Cu6CdCl8 (Fm-3m)

This crystal was derived from Na6CdCl8 (Fm-3m) by replacing Na by Cu.

Quantum ESPRESSO relaxed the cell in PBE, with GBRV 1.5 ultrasoft PBE pseudopotentials, cutoffs of 45 Ry for the orbitals and 360 Ry for the density, and Gaussian smearing of 0.02 eV. That geometry also served for PBEsol (VASP) and all-electron WC (FLEUR). A copy was also relaxed with the machine-learned potential PET-MAD-S 1.6.

Computing times, on virtual CPUs of a shared server
Method | k-points | One run
PBE (Quantum ESPRESSO) | 4×4×4 | 2.5 min on 4 CPUs
PBEsol (VASP) | 4×4×4 | not given
WC (FLEUR) | 4×4×4 | not given
PET-MAD-S 1.6 | n/a | 1.4 s on 1 CPU
One run is the wall time to compute the 15-atom cell from scratch, at fixed geometry with those k-points, plus any analysis of its bands, orbitals and charges, which differs between methods.

A machine-learned potential finds that this structure, once disturbed, distorts and gains at least 111 meV per atom.

Method | Band gap (eV) | Formation energy (eV/atom) | Volume per atom (Å³)
PBE | 0.25 | −0.394 | 18.52
PET-MAD-S 1.6 | n/a | −0.602 | 17.74
PBEsol | 0.15 | n/a | n/a
WC | 0.15 | n/a | n/a

The PBE gap is so narrow that the bands may be crossed or inverted. mBJ in the program VASP has no result, as it failed a test of convergence.

At 0 K, PET-MAD-S 1.6 finds it unstable, with imaginary vibration at the zone centre (down to 76i cm⁻¹).

data_Cu6CdCl8
_symmetry_space_group_name_H-M 'Fm-3m'
_symmetry_Int_Tables_number 225
_cell_length_a 10.357
_cell_length_b 10.357
_cell_length_c 10.357
_cell_angle_alpha 90
_cell_angle_beta 90
_cell_angle_gamma 90
loop_
_atom_site_label
_atom_site_fract_x
_atom_site_fract_y
_atom_site_fract_z
Cu1 0 0.25 0.25
Cl1 0 0 0.253
Cl2 0.25 0.25 0.25
Cd1 0 0 0

Cd has 6 Cl at 2.62 Å; Cu has 6 Cl at 2.59 Å.